Relaxed structures from a DFT study of interstitial Co in TiO2 (I41/amd)

They can include metastable forms and reference structures, such as a clean host or a free molecule. Learned potentials proposed many of the starting structures, and made any amorphous part.

A periodic cell (CoO48Ti24, charge +3), relaxed in r2SCAN:
73
Lattice="0 0 9.58 -7.5551 7.5551 0 -9.4438 -1.8888 4.79" pbc="T T T"
Ti -3.811 2.862 1.199
Ti -7.464 6.696 1.289
O -5.703 2.985 1.599
O -9.466 6.701 1.567
O -7.561 2.849 3.192
O -3.803 2.776 3.159
O -7.574 6.627 3.196
O -11.366 6.654 3.202
Ti -5.759 -0.933 3.634
Ti -9.431 2.817 3.595
Ti -5.676 2.837 3.594
Ti -9.487 6.628 3.64
O -9.435 0.938 4.021
O -5.727 0.944 3.994
O -1.887 0.949 3.998
O -13.167 4.729 4.013
O -9.447 4.725 4.006
O -5.613 4.732 4.004
O -9.352 -0.944 5.595
O -5.747 -0.946 5.581
O -13.175 2.834 5.574
O -9.473 2.836 5.587
O -5.628 2.842 5.591
O -9.466 6.616 5.579
Ti -13.219 4.725 5.946
Ti -9.424 4.711 5.946
Ti -9.446 0.972 6.024
Ti -5.681 0.952 5.992
Ti -1.929 0.969 5.99
Ti -5.6 4.721 5.955
O -11.345 0.901 6.382
O -3.797 0.935 6.392
O -7.555 1.012 6.428
O -15.103 4.586 6.388
O -11.338 4.715 6.389
O -7.547 4.684 6.381
O -5.655 0.798 7.986
O -9.456 0.994 7.994
O -1.915 1.04 7.971
O -9.445 4.639 8.018
O -5.63 4.816 7.982
O -13.254 4.865 7.991
Ti -11.452 4.646 8.294
Ti -7.434 4.63 8.288
Ti -11.355 0.924 8.351
Ti -7.547 0.921 8.387
Ti -3.79 0.984 8.379
Ti -15.137 4.724 8.429
O -7.627 -0.938 8.803
O -11.446 2.841 8.782
O -7.427 2.833 8.801
O -3.817 2.837 8.768
O -11.006 6.57 8.84
O -7.902 6.567 8.835
Co -9.456 5.672 9.581
O -11.01 4.775 10.33
O -7.91 4.769 10.323
O -7.543 0.948 10.399
O -11.367 0.96 10.355
O -3.93 0.951 10.363
O -15.191 4.722 10.365
Ti -7.646 -0.953 10.781
Ti -11.299 2.799 10.769
Ti -7.569 2.8 10.788
Ti -11.481 6.706 10.878
O -5.728 -1.032 11.181
O -9.485 -0.918 11.201
O -9.444 2.747 11.195
O -13.187 2.959 11.17
O -7.614 -1.059 12.785
O -11.317 2.814 12.756
Ti -9.505 -0.903 13.186
Ti -13.156 2.849 13.173

A periodic cell (CoO48Ti24, charge +3, atomic moments summing to 1.9 μB), relaxed in r2SCAN:
73
Lattice="0 0 9.58 -7.5551 7.5551 0 -9.4438 -1.8888 4.79" pbc="T T T"
Ti -3.731 2.866 1.192
Ti -7.435 6.706 1.191
O -9.447 6.425 1.489
O -5.635 2.847 1.587
O -7.567 2.754 3.144
O -11.321 6.668 3.143
O -7.57 6.663 3.138
O -3.779 2.83 3.181
Ti -5.685 -0.94 3.6
Ti -9.43 2.752 3.593
Ti -5.652 2.818 3.599
Ti -9.464 6.678 3.593
O -9.448 0.916 3.966
O -5.658 0.939 3.997
O -1.879 0.96 3.966
O -13.154 4.722 3.988
O -9.432 4.716 3.97
O -5.714 4.712 3.986
O -9.438 2.821 5.529
O -9.473 6.614 5.53
O -5.639 -0.954 5.575
O -9.502 -0.932 5.583
O -13.188 2.847 5.563
O -5.717 2.835 5.574
Ti -9.441 4.715 5.833
Ti -9.426 0.944 5.991
Ti -5.667 0.941 5.981
Ti -1.908 0.932 5.989
Ti -13.183 4.733 5.962
Ti -5.702 4.702 5.961
O -7.557 0.917 6.378
O -11.32 0.985 6.392
O -3.779 0.987 6.378
O -15.073 4.71 6.357
O -11.255 4.719 6.442
O -7.636 4.723 6.445
O -5.666 0.931 7.958
O -1.898 0.875 7.957
O -9.436 0.98 7.959
O -13.249 4.709 7.955
O -5.638 4.72 7.952
Ti -7.549 0.925 8.358
Ti -11.328 0.972 8.354
Ti -3.786 0.955 8.357
Ti -15.137 4.714 8.388
Ti -11.414 4.738 8.35
O -9.443 4.717 8.392
Ti -7.473 4.695 8.354
O -7.546 -0.955 8.785
O -11.396 2.838 8.802
O -7.471 2.822 8.802
O -3.773 2.833 8.784
O -11.411 6.612 8.802
O -7.484 6.597 8.805
Co -9.447 4.719 10.325
O -11.289 0.923 10.372
O -7.611 0.912 10.373
O -3.735 0.97 10.375
O -15.168 4.699 10.353
O -11.316 4.722 10.42
O -7.577 4.712 10.421
Ti -7.604 -0.987 10.768
Ti -11.454 2.728 10.767
Ti -7.431 2.711 10.774
Ti -11.461 6.724 10.771
O -13.26 2.846 11.145
O -9.443 3.014 11.072
O -9.46 -0.973 11.181
O -5.703 -0.956 11.165
O -11.319 2.764 12.716
O -7.554 -0.965 12.761
Ti -9.453 -0.985 13.143
Ti -13.196 2.832 13.181

A periodic cell (CoO48Ti24, charge +3, atomic moments summing to 3.8 μB), relaxed in r2SCAN:
73
Lattice="0 0 9.58 -7.5551 7.5551 0 -9.4438 -1.8888 4.79" pbc="T T T"
Ti -3.721 2.859 1.193
Ti -7.398 6.702 1.185
O -9.445 6.412 1.482
O -5.621 2.801 1.592
O -7.567 2.764 3.136
O -11.321 6.654 3.131
O -7.57 6.651 3.129
O -3.773 2.837 3.187
Ti -5.692 -0.937 3.604
Ti -9.429 2.765 3.591
Ti -5.646 2.815 3.599
Ti -9.465 6.67 3.595
O -9.449 0.923 3.967
O -5.657 0.938 3.997
O -1.879 0.953 3.966
O -13.153 4.721 3.984
O -9.431 4.717 3.986
O -5.713 4.712 3.983
O -9.436 2.822 5.533
O -9.477 6.612 5.533
O -5.627 -0.951 5.573
O -9.502 -0.933 5.583
O -13.2 2.845 5.565
O -5.729 2.831 5.571
Ti -9.438 4.712 5.86
Ti -9.423 0.944 5.988
Ti -5.668 0.94 5.985
Ti -1.914 0.933 5.986
Ti -13.165 4.732 5.956
Ti -5.713 4.7 5.954
O -7.557 0.912 6.379
O -11.316 0.981 6.392
O -3.781 0.993 6.38
O -15.056 4.749 6.36
O -11.262 4.717 6.444
O -7.626 4.727 6.445
O -5.667 0.927 7.963
O -1.901 0.879 7.957
O -9.434 0.974 7.958
O -13.249 4.702 7.953
O -5.637 4.727 7.951
Ti -7.552 0.925 8.36
Ti -11.32 0.965 8.358
Ti -3.785 0.956 8.36
Ti -15.134 4.716 8.393
Ti -11.426 4.732 8.366
O -9.443 4.712 8.367
Ti -7.459 4.697 8.369
O -7.552 -0.956 8.789
O -11.382 2.831 8.8
O -7.475 2.817 8.797
O -3.768 2.833 8.787
O -11.402 6.613 8.8
O -7.499 6.601 8.805
Co -9.447 4.735 10.324
O -11.287 0.925 10.371
O -7.628 0.918 10.372
O -3.724 0.963 10.374
O -15.155 4.701 10.355
O -11.414 4.721 10.409
O -7.48 4.713 10.408
Ti -7.62 -0.979 10.769
Ti -11.478 2.736 10.762
Ti -7.411 2.72 10.769
Ti -11.495 6.717 10.766
O -13.272 2.806 11.149
O -9.443 3.032 11.069
O -9.467 -0.971 11.184
O -5.722 -0.909 11.17
O -11.318 2.773 12.708
O -7.561 -0.973 12.767
Ti -9.462 -0.976 13.15
Ti -13.198 2.828 13.183

A periodic cell (CoO48Ti24, charge +1, atomic moments summing to 2 μB), relaxed in r2SCAN:
73
Lattice="0 0 9.58 -7.5551 7.5551 0 -9.4438 -1.8888 4.79" pbc="T T T"
Ti -3.759 2.843 1.191
Ti -7.5 6.656 1.196
O -5.644 2.794 1.602
O -9.45 6.52 1.553
O -7.559 2.796 3.166
O -3.776 2.825 3.184
O -11.329 6.619 3.166
O -7.565 6.621 3.167
Ti -5.679 -0.944 3.595
Ti -9.436 2.802 3.603
Ti -5.661 2.821 3.592
Ti -9.454 6.629 3.605
O -9.442 0.935 3.986
O -5.656 0.938 3.997
O -1.884 0.942 3.986
O -13.194 4.719 3.987
O -9.433 4.716 4.013
O -5.679 4.714 3.986
O -9.478 -0.939 5.577
O -5.655 -0.947 5.574
O -13.235 2.835 5.574
O -9.441 2.828 5.567
O -5.702 2.828 5.573
O -9.462 6.607 5.569
Ti -9.438 0.939 5.985
Ti -5.667 0.94 5.981
Ti -1.898 0.937 5.983
Ti -13.221 4.724 5.967
Ti -9.444 4.715 5.957
Ti -5.667 4.706 5.966
O -7.558 0.929 6.382
O -11.329 0.965 6.389
O -3.779 0.969 6.382
O -11.317 4.722 6.398
O -7.57 4.731 6.399
O -15.095 4.767 6.382
O -9.441 0.945 7.963
O -5.666 0.934 7.962
O -1.893 0.915 7.963
O -13.245 4.699 7.953
O -5.64 4.723 7.954
O -9.441 4.708 8.1
Ti -7.554 0.937 8.364
Ti -3.778 0.94 8.365
Ti -11.331 0.952 8.363
Ti -15.121 4.72 8.384
Ti -11.38 4.723 8.353
Ti -7.503 4.711 8.35
O -7.549 -0.951 8.786
O -11.352 2.824 8.785
O -7.513 2.822 8.78
O -3.769 2.831 8.787
O -11.365 6.614 8.781
O -7.526 6.609 8.786
Co -9.46 4.727 10.2
O -11.31 0.928 10.366
O -7.594 0.931 10.362
O -3.756 0.952 10.364
O -15.11 4.712 10.363
O -11.469 4.72 10.394
O -7.443 4.717 10.394
Ti -7.576 -0.965 10.769
Ti -11.389 2.777 10.769
Ti -7.49 2.77 10.771
Ti -11.406 6.665 10.776
O -9.44 2.928 11.133
O -9.45 -0.959 11.18
O -5.696 -0.894 11.183
O -13.238 2.785 11.17
O -11.321 2.807 12.744
O -7.558 -0.96 12.766
Ti -9.448 -0.965 13.153
Ti -13.208 2.824 13.173

A periodic cell (CoO48Ti24, charge +2, atomic moments summing to 1 μB), relaxed in r2SCAN:
73
Lattice="0 0 9.58 -7.5551 7.5551 0 -9.4438 -1.8888 4.79" pbc="T T T"
Ti -3.751 2.862 1.187
Ti -7.478 6.69 1.191
O -9.448 6.51 1.499
O -5.646 2.842 1.592
O -7.568 2.769 3.154
O -3.78 2.826 3.178
O -7.57 6.644 3.151
O -11.321 6.652 3.154
Ti -5.679 -0.944 3.595
Ti -9.438 2.786 3.595
Ti -5.66 2.822 3.592
Ti -9.455 6.648 3.597
O -9.448 0.928 3.979
O -5.658 0.939 3.995
O -1.877 0.949 3.977
O -13.169 4.722 3.989
O -9.434 4.716 3.997
O -5.699 4.712 3.988
O -9.444 2.829 5.548
O -9.462 6.605 5.548
O -5.659 -0.951 5.575
O -9.473 -0.929 5.579
O -13.209 2.843 5.566
O -5.699 2.831 5.573
Ti -9.442 4.714 5.919
Ti -9.434 0.946 5.987
Ti -5.667 0.94 5.98
Ti -1.901 0.93 5.985
Ti -13.207 4.729 5.97
Ti -5.678 4.702 5.967
O -7.559 0.934 6.381
O -11.328 0.968 6.389
O -3.778 0.965 6.381
O -15.089 4.72 6.369
O -11.294 4.724 6.419
O -7.595 4.726 6.421
O -5.666 0.932 7.958
O -1.894 0.891 7.961
O -9.44 0.966 7.962
O -13.24 4.706 7.96
O -5.646 4.717 7.959
O -9.442 4.711 8.197
Ti -7.551 0.931 8.36
Ti -3.783 0.949 8.359
Ti -11.333 0.955 8.356
Ti -15.122 4.714 8.379
Ti -11.373 4.729 8.352
Ti -7.513 4.707 8.352
O -7.551 -0.956 8.78
O -11.377 2.831 8.795
O -7.491 2.824 8.794
O -3.765 2.835 8.78
O -11.386 6.611 8.795
O -7.501 6.602 8.798
Co -9.45 4.72 10.347
O -11.319 0.92 10.368
O -7.581 0.914 10.366
O -3.77 0.968 10.367
O -15.143 4.704 10.355
O -11.332 4.721 10.428
O -7.569 4.715 10.428
Ti -7.584 -0.984 10.765
Ti -11.41 2.745 10.765
Ti -7.468 2.731 10.769
Ti -11.424 6.705 10.771
O -9.443 2.931 11.079
O -9.452 -0.958 11.179
O -5.692 -0.947 11.172
O -13.244 2.835 11.158
O -11.318 2.781 12.728
O -7.554 -0.963 12.759
Ti -9.447 -0.967 13.145
Ti -13.21 2.832 13.17

A periodic cell (CoO48Ti24, charge +2, atomic moments summing to 2.9 μB), relaxed in r2SCAN:
73
Lattice="0 0 9.58 -7.5551 7.5551 0 -9.4438 -1.8888 4.79" pbc="T T T"
Ti -3.739 2.844 1.195
Ti -7.462 6.666 1.194
O -9.449 6.42 1.523
O -5.633 2.791 1.601
O -7.56 2.779 3.157
O -3.772 2.832 3.19
O -11.328 6.638 3.155
O -7.57 6.64 3.155
Ti -5.686 -0.939 3.601
Ti -9.43 2.793 3.596
Ti -5.652 2.818 3.599
Ti -9.462 6.641 3.597
O -9.442 0.934 3.978
O -5.656 0.939 4.002
O -1.883 0.943 3.977
O -13.177 4.718 3.984
O -9.432 4.717 4.017
O -5.696 4.715 3.983
O -9.501 -0.941 5.582
O -5.646 -0.949 5.575
O -13.226 2.836 5.571
O -9.44 2.827 5.554
O -5.71 2.83 5.574
O -9.47 6.609 5.553
Ti -9.441 4.715 5.923
Ti -9.43 0.939 5.986
Ti -5.666 0.94 5.987
Ti -1.904 0.937 5.984
Ti -13.203 4.727 5.957
Ti -5.684 4.705 5.955
O -7.557 0.924 6.383
O -11.323 0.976 6.394
O -3.779 0.979 6.384
O -11.3 4.717 6.414
O -7.59 4.731 6.416
O -15.085 4.766 6.375
O -13.254 4.698 7.95
O -5.633 4.72 7.948
O -5.666 0.931 7.968
O -1.896 0.9 7.959
O -9.438 0.952 7.961
O -9.442 4.715 8.2
Ti -7.554 0.936 8.366
Ti -3.781 0.944 8.366
Ti -11.325 0.956 8.366
Ti -15.134 4.724 8.39
Ti -11.422 4.726 8.351
Ti -7.465 4.709 8.356
O -7.549 -0.95 8.792
O -11.351 2.829 8.792
O -7.506 2.823 8.789
O -3.765 2.827 8.793
O -11.373 6.609 8.79
O -7.521 6.605 8.794
Co -9.451 4.722 10.164
O -11.294 0.932 10.371
O -7.617 0.933 10.372
O -3.732 0.948 10.374
O -15.128 4.71 10.361
O -11.472 4.719 10.386
O -7.427 4.716 10.387
Ti -7.596 -0.966 10.772
Ti -11.429 2.768 10.771
Ti -7.45 2.757 10.777
Ti -11.444 6.676 10.777
O -9.44 3.024 11.106
O -9.457 -0.963 11.183
O -5.705 -0.895 11.181
O -13.249 2.793 11.162
O -11.318 2.785 12.732
O -7.561 -0.967 12.77
Ti -9.456 -0.966 13.156
Ti -13.199 2.822 13.182

A periodic cell (CoO48Ti24, charge +4, atomic moments summing to 0.9 μB), relaxed in r2SCAN:
73
Lattice="0 0 9.58 -7.5551 7.5551 0 -9.4438 -1.8888 4.79" pbc="T T T"
Ti -3.722 2.878 1.19
Ti -7.403 6.715 1.165
O -9.446 6.434 1.4
O -5.623 2.861 1.582
O -7.579 2.735 3.119
O -11.308 6.683 3.117
O -7.584 6.663 3.106
O -3.781 2.842 3.182
Ti -5.69 -0.936 3.593
Ti -9.421 2.716 3.582
Ti -5.647 2.814 3.589
Ti -9.471 6.711 3.582
O -9.459 0.897 3.948
O -1.871 0.977 3.947
O -9.431 4.715 3.89
O -5.655 0.938 3.991
O -13.12 4.727 3.998
O -5.745 4.707 3.995
O -9.435 2.815 5.489
O -9.478 6.618 5.49
O -5.606 -0.954 5.578
O -9.494 -0.929 5.578
O -5.753 2.837 5.575
O -13.147 2.86 5.562
Ti -9.443 4.715 5.734
Ti -9.42 0.934 5.986
Ti -5.666 0.941 5.981
Ti -1.915 0.941 5.983
Ti -13.163 4.742 5.962
Ti -5.722 4.693 5.959
O -15.045 4.717 6.346
O -7.557 0.905 6.371
O -11.313 0.982 6.386
O -3.779 1.004 6.372
O -11.176 4.725 6.524
O -7.719 4.716 6.528
O -5.666 0.929 7.954
O -1.903 0.852 7.952
O -9.431 0.997 7.953
O -13.264 4.705 7.977
O -5.623 4.73 7.973
Ti -11.319 0.982 8.341
Ti -7.545 0.911 8.352
Ti -3.786 0.968 8.352
Ti -15.17 4.711 8.386
Ti -11.476 4.748 8.4
Ti -7.407 4.684 8.401
O -9.444 4.719 8.716
O -7.556 -0.968 8.78
O -11.408 2.845 8.798
O -7.455 2.812 8.798
O -3.763 2.846 8.777
O -11.427 6.62 8.8
O -7.472 6.587 8.802
O -11.296 0.92 10.367
O -7.6 0.895 10.368
O -3.746 0.988 10.371
O -15.215 4.687 10.354
O -11.307 4.728 10.472
Co -9.446 4.719 10.457
O -7.585 4.707 10.472
Ti -11.487 2.72 10.741
Ti -7.613 -0.999 10.768
Ti -7.41 2.688 10.757
Ti -11.485 6.748 10.755
O -9.445 3.003 10.984
O -13.289 2.842 11.133
O -9.468 -0.965 11.177
O -5.715 -0.967 11.162
O -11.304 2.765 12.683
O -7.551 -0.98 12.765
Ti -9.461 -0.997 13.13
Ti -13.16 2.834 13.178

A periodic cell (CoO48Ti24, charge +4, atomic moments summing to 2.9 μB), relaxed in r2SCAN:
73
Lattice="0 0 9.58 -7.5551 7.5551 0 -9.4438 -1.8888 4.79" pbc="T T T"
Ti -3.728 2.881 1.19
Ti -7.43 6.739 1.184
O -9.449 6.438 1.469
O -5.63 2.866 1.582
O -7.566 2.746 3.138
O -11.322 6.673 3.136
O -7.577 6.66 3.128
O -3.777 2.836 3.18
Ti -5.694 -0.936 3.596
Ti -9.419 2.729 3.582
Ti -5.644 2.814 3.592
Ti -9.475 6.699 3.583
O -9.429 4.716 3.929
O -9.452 0.905 3.954
O -5.655 0.938 3.991
O -1.875 0.969 3.953
O -13.143 4.725 3.992
O -5.72 4.709 3.989
O -9.437 2.82 5.511
O -9.479 6.613 5.512
O -5.632 -0.952 5.578
O -9.502 -0.921 5.582
O -5.727 2.835 5.575
O -13.168 2.855 5.561
Ti -9.442 4.715 5.769
Ti -13.194 4.742 5.948
Ti -5.69 4.695 5.945
Ti -5.666 0.942 5.981
Ti -1.913 0.923 5.99
Ti -9.423 0.952 5.991
O -7.557 0.919 6.376
O -11.316 0.989 6.39
O -3.78 0.991 6.377
O -15.068 4.706 6.35
O -11.224 4.723 6.477
O -7.668 4.718 6.48
O -1.901 0.848 7.958
O -5.666 0.93 7.958
O -9.433 1.001 7.959
O -13.263 4.709 7.967
O -5.623 4.722 7.963
Ti -11.322 0.978 8.343
Ti -11.462 4.743 8.343
Ti -7.421 4.689 8.346
Ti -7.545 0.92 8.353
Ti -3.788 0.96 8.352
Ti -15.165 4.715 8.389
O -9.444 4.718 8.525
O -7.554 -0.959 8.779
O -7.453 2.829 8.812
O -3.765 2.837 8.776
O -11.412 2.85 8.813
O -11.431 6.604 8.813
O -7.469 6.582 8.817
O -11.289 0.911 10.372
O -7.604 0.897 10.373
O -3.742 0.985 10.376
O -15.197 4.693 10.352
Co -9.445 4.72 10.352
O -11.25 4.724 10.477
O -7.639 4.711 10.477
Ti -7.609 -1.002 10.768
Ti -11.459 2.696 10.76
Ti -7.421 2.677 10.774
Ti -11.474 6.758 10.771
O -13.265 2.856 11.137
O -9.441 3.001 11.051
O -9.466 -0.972 11.181
O -5.708 -0.975 11.161
O -11.311 2.767 12.706
O -7.555 -0.974 12.762
Ti -9.458 -0.992 13.132
Ti -13.166 2.831 13.18

A periodic cell (CoO48Ti24, charge +5), relaxed in r2SCAN:
73
Lattice="0 0 9.58 -7.5551 7.5551 0 -9.4438 -1.8888 4.79" pbc="T T T"
Ti -3.707 2.874 1.192
Ti -7.383 6.706 1.163
O -9.448 6.34 1.366
O -5.614 2.858 1.578
O -7.598 2.747 3.105
O -11.287 6.678 3.103
O -7.616 6.659 3.092
O -3.78 2.853 3.192
Ti -5.701 -0.932 3.596
Ti -9.412 2.716 3.649
Ti -5.638 2.809 3.592
Ti -9.478 6.709 3.655
O -9.433 4.716 3.948
O -9.443 0.892 3.969
O -5.658 0.938 3.984
O -1.884 0.981 3.972
O -13.109 4.726 3.991
O -5.753 4.708 3.988
O -9.429 2.808 5.53
O -9.484 6.627 5.536
O -5.601 -0.951 5.571
O -9.53 -0.948 5.586
O -5.759 2.834 5.567
O -13.136 2.857 5.558
Ti -9.444 4.715 5.778
Ti -13.164 4.743 5.938
Ti -5.722 4.692 5.935
Ti -9.416 0.91 6.001
Ti -5.667 0.941 5.984
Ti -1.921 0.97 6.002
O -15.049 4.705 6.337
O -7.555 0.886 6.375
O -11.311 0.981 6.395
O -3.782 1.029 6.378
O -11.203 4.722 6.518
O -7.693 4.717 6.522
O -5.667 0.922 7.964
O -1.904 0.867 7.962
O -9.431 0.984 7.96
O -13.3 4.718 7.975
O -5.586 4.726 7.969
Ti -11.313 0.984 8.345
Ti -7.546 0.91 8.354
Ti -3.786 0.969 8.354
Ti -15.199 4.717 8.398
Ti -7.344 4.683 8.38
Ti -11.538 4.752 8.38
O -9.444 4.718 8.662
O -7.579 -0.967 8.785
O -7.472 2.818 8.789
O -3.752 2.844 8.782
O -11.395 2.855 8.787
O -11.409 6.614 8.792
O -7.49 6.578 8.791
O -11.256 0.941 10.373
O -7.613 0.902 10.375
O -3.723 0.979 10.376
O -15.225 4.689 10.351
O -11.299 4.73 10.438
Co -9.445 4.718 10.35
O -7.591 4.705 10.434
Ti -11.509 2.729 10.739
Ti -7.631 -0.995 10.77
Ti -7.384 2.687 10.761
Ti -11.509 6.75 10.763
O -9.44 3.096 10.951
O -13.285 2.847 11.122
O -9.47 -0.962 11.187
O -5.722 -0.968 11.157
O -11.273 2.768 12.668
O -7.551 -0.992 12.772
Ti -9.468 -0.999 13.134
Ti -13.129 2.828 13.189

A periodic cell (CoO48Ti24, charge +5, atomic moments summing to 1.9 μB), relaxed in r2SCAN:
73
Lattice="0 0 9.58 -7.5551 7.5551 0 -9.4438 -1.8888 4.79" pbc="T T T"
Ti -3.719 2.889 1.19
Ti -7.404 6.747 1.163
O -9.451 6.432 1.378
O -5.62 2.876 1.58
O -7.582 2.737 3.115
O -11.306 6.681 3.111
O -7.598 6.656 3.099
O -3.776 2.849 3.185
Ti -5.7 -0.933 3.591
Ti -9.413 2.719 3.594
Ti -5.638 2.812 3.587
Ti -9.479 6.709 3.593
O -9.457 0.898 3.946
O -1.87 0.976 3.944
O -9.43 4.715 3.9
O -5.653 0.939 3.984
O -13.118 4.729 3.996
O -5.743 4.706 3.993
O -9.432 2.817 5.496
O -9.484 6.616 5.496
O -5.613 -0.951 5.576
O -9.501 -0.919 5.578
O -5.747 2.835 5.573
O -13.139 2.863 5.559
Ti -9.443 4.714 5.739
Ti -13.183 4.749 5.945
Ti -5.701 4.688 5.942
Ti -9.418 0.943 5.994
Ti -5.666 0.941 5.98
Ti -1.917 0.929 5.993
O -15.053 4.71 6.344
O -7.556 0.906 6.375
O -11.311 0.986 6.39
O -3.78 1.003 6.375
O -11.184 4.726 6.53
O -7.712 4.714 6.535
O -1.904 0.834 7.957
O -5.666 0.929 7.959
O -9.429 1.013 7.958
O -13.284 4.707 7.977
O -5.602 4.725 7.974
Ti -11.315 0.976 8.337
Ti -3.789 0.976 8.349
Ti -7.543 0.907 8.351
Ti -15.191 4.712 8.391
Ti -11.518 4.747 8.372
Ti -7.366 4.686 8.375
O -9.445 4.715 8.704
O -7.572 -0.967 8.775
O -7.448 2.83 8.814
O -3.748 2.846 8.772
O -11.414 2.86 8.812
O -11.438 6.603 8.813
O -7.468 6.572 8.815
O -11.289 0.908 10.367
O -7.595 0.885 10.37
O -3.749 0.997 10.371
O -15.227 4.684 10.351
Co -9.445 4.721 10.414
O -11.249 4.726 10.517
O -7.641 4.709 10.517
Ti -11.485 2.685 10.741
Ti -7.617 -1.011 10.769
Ti -3.942 -0.779 10.756
Ti -7.399 2.659 10.761
O -9.44 3.008 10.955
O -13.279 2.855 11.131
O -9.471 -0.968 11.181
O -5.718 -0.985 11.159
O -11.289 2.77 12.678
O -7.555 -0.986 12.765
Ti -9.465 -0.988 13.126
Ti -13.139 2.836 13.181

A periodic cell (CoO48Ti24, charge +5, atomic moments summing to 3.8 μB), relaxed in r2SCAN:
73
Lattice="0 0 9.58 -7.5551 7.5551 0 -9.4438 -1.8888 4.79" pbc="T T T"
Ti -3.719 2.897 1.189
Ti -7.405 6.774 1.178
O -9.448 6.448 1.448
O -5.628 2.874 1.577
O -7.575 2.743 3.124
O -11.315 6.683 3.12
O -7.586 6.662 3.112
O -3.776 2.852 3.176
Ti -5.697 -0.936 3.596
Ti -9.423 2.723 3.593
Ti -5.643 2.814 3.591
Ti -9.473 6.709 3.594
O -9.432 4.717 3.913
O -9.45 0.902 3.953
O -5.658 0.938 3.985
O -1.871 0.974 3.952
O -13.126 4.726 3.99
O -5.734 4.708 3.985
O -9.438 2.823 5.509
O -9.479 6.611 5.511
O -5.628 -0.952 5.571
O -9.504 -0.912 5.581
O -5.728 2.832 5.57
O -13.159 2.862 5.556
Ti -9.441 4.715 5.753
Ti -13.188 4.747 5.944
Ti -5.695 4.686 5.939
Ti -5.665 0.941 5.979
Ti -1.915 0.915 5.995
Ti -9.418 0.961 5.997
O -15.063 4.703 6.344
O -7.556 0.915 6.377
O -11.312 0.99 6.39
O -3.78 0.988 6.378
O -11.214 4.727 6.485
O -7.677 4.711 6.486
O -1.902 0.837 7.959
O -5.666 0.933 7.96
O -9.431 1.016 7.96
O -13.265 4.705 7.963
O -5.621 4.722 7.961
Ti -7.541 0.907 8.346
Ti -11.32 0.972 8.334
Ti -3.791 0.974 8.346
Ti -11.472 4.745 8.335
Ti -7.412 4.688 8.334
Ti -15.165 4.71 8.385
O -9.444 4.717 8.592
O -7.567 -0.963 8.774
O -7.462 2.838 8.825
O -3.747 2.841 8.772
O -11.406 2.862 8.825
O -11.428 6.596 8.824
O -7.477 6.571 8.829
O -15.212 4.683 10.344
O -11.295 0.905 10.37
O -7.594 0.883 10.373
O -3.753 0.997 10.375
Co -9.438 4.721 10.438
O -11.208 4.725 10.512
O -7.672 4.711 10.514
Ti -7.615 -1.021 10.763
Ti -3.945 -0.765 10.766
Ti -7.398 2.64 10.768
Ti -11.484 2.663 10.755
O -9.443 2.99 11.029
O -13.27 2.868 11.131
O -9.469 -0.973 11.18
O -5.713 -0.995 11.153
O -11.303 2.765 12.69
O -7.557 -0.989 12.756
Ti -9.46 -0.982 13.123
Ti -13.167 2.837 13.181

A periodic cell (CoO48Ti24, charge +1, atomic moments summing to 2 μB), relaxed in r2SCAN:
73
Lattice="0 0 9.58 -7.5551 7.5551 0 -9.4438 -1.8888 4.79" pbc="T T T"
Ti -7.563 6.637 1.207
Ti -3.719 2.903 1.282
O -9.455 6.696 1.616
O -5.686 2.933 1.677
O -3.774 2.835 3.227
O -7.594 2.862 3.235
O -11.329 6.631 3.204
O -7.563 6.574 3.186
Ti -5.656 -0.955 3.6
Ti -9.501 2.843 3.631
Ti -5.697 2.846 3.638
Ti -9.442 6.616 3.605
O -9.427 0.951 4.017
O -5.667 0.952 3.994
O -1.837 0.954 4.011
O -13.204 4.722 4.022
O -9.483 4.731 4.009
O -5.652 4.736 4.021
O -9.423 -0.939 5.591
O -5.696 -0.939 5.583
O -13.186 2.843 5.606
O -9.507 2.845 5.594
O -5.683 2.845 5.609
O -9.421 6.622 5.595
Ti -5.654 0.949 5.968
Ti -9.446 0.958 5.966
Ti -1.843 0.957 5.971
Ti -9.46 4.738 6
Ti -13.225 4.751 6.007
Ti -5.689 4.754 6.005
O -11.325 0.891 6.408
O -3.754 0.935 6.37
O -7.576 0.959 6.378
O -15.117 4.707 6.4
O -7.573 4.724 6.402
O -11.34 4.777 6.418
O -5.662 0.866 7.926
O -9.467 1.02 7.99
O -1.856 0.987 7.979
O -9.449 4.659 7.987
O -13.229 4.757 7.995
O -5.684 4.778 7.986
Ti -7.632 0.888 8.325
Ti -3.698 0.888 8.317
Ti -11.347 0.954 8.426
Ti -15.121 4.709 8.388
Ti -11.34 4.719 8.399
Ti -7.575 4.718 8.384
O -7.61 -0.936 8.785
O -11.369 2.848 8.804
O -7.421 2.833 8.813
O -3.906 2.825 8.803
O -11.26 6.618 8.8
O -7.571 6.615 8.794
Co -5.675 1.899 9.591
O -11.366 0.958 10.379
O -7.434 0.969 10.378
O -3.928 0.967 10.375
O -15.14 4.741 10.373
O -11.33 4.738 10.39
O -7.643 4.737 10.386
Ti -7.537 -0.926 10.79
Ti -11.383 2.856 10.788
Ti -11.327 6.633 10.799
Ti -7.648 2.915 10.862
O -5.663 -0.983 11.2
O -9.424 -0.877 11.19
O -9.49 2.808 11.204
O -13.244 2.861 11.201
O -7.548 -0.953 12.773
O -11.367 2.788 12.784
Ti -9.409 -0.948 13.187
Ti -13.251 2.835 13.187
